Relaxed structures: AlLaO3

Superlattices of AlLaO3 and AlYO3 were built with (0001) interfaces. Each has n planes of La and then n of Y, and n was varied. Indices refer to the conventional cell of the ordered crystal (R-3c). On the cubic axes of the simpler crystal in which Al and La aren't told apart, (0001) is of the type {111}. Each stands free: its atoms and lattice relaxed, so the two kinds of layer share one in-plane lattice. The two pure crystals are given unstrained, in the same structure.

Al2LaYO6 (R32), 1 + 1 superlattice, unstable to distortion according to a learned potential, relaxed in PBEsol (Quantum ESPRESSO):
{"group": "R32", "cell": {"a": 5.315, "c": 12.865}, "sites": [["Al", "6c", 0, 0, 0.2502], ["La", "3a", 0, 0, 0], ["O", "9d", 0, 0.5495, 0], ["O", "9e", 0, 0.428, 0.5], ["Y", "3b", 0, 0, 0.5]]}
